Relaxed structures: MnFeNi

In MnFeNi, every Ni atom was replaced by Pd or Pt. Each began in the structure of MnFeNi, and the atoms and the lattice relaxed within its symmetry.

MnFeNi (Imm2), spin-polarized, relaxed in PBEsol (doubtful):
{"group": "Imm2", "cell": {"a": 2.449, "b": 3.495, "c": 7.407}, "sites": [["Fe", "2a", 0, 0, 0.6649], ["Mn", "2a", 0, 0, 0.0008], ["Ni", "2a", 0, 0, 0.3328]]}

MnFePd (I4mm), spin-polarized, not the ground state, relaxed in PBEsol:
{"group": "I4mm", "cell": {"a": 2.739, "c": 10.655}, "sites": [["Fe", "2a", 0, 0, 0.3362], ["Mn", "2a", 0, 0, 0.9959], ["Pd", "2a", 0, 0, 0.6694]]}

MnFePt (Imm2), spin-polarized, not the ground state, relaxed in PBEsol:
{"group": "Imm2", "cell": {"a": 2.73, "b": 3.39, "c": 8.448}, "sites": [["Fe", "2a", 0, 0, 0.6624], ["Mn", "2a", 0, 0, 0.004], ["Pt", "2a", 0, 0, 0.3321]]}

MnFePt (Imm2), held on the lattice of MnFeNi, spin-polarized, relaxed in PBEsol (doubtful):
{"group": "Imm2", "cell": {"a": 2.448, "b": 3.494, "c": 7.405}, "sites": [["Fe", "2a", 0, 0, 0.6595], ["Mn", "2a", 0, 0, 0.0059], ["Pt", "2a", 0, 0, 0.3331]]}
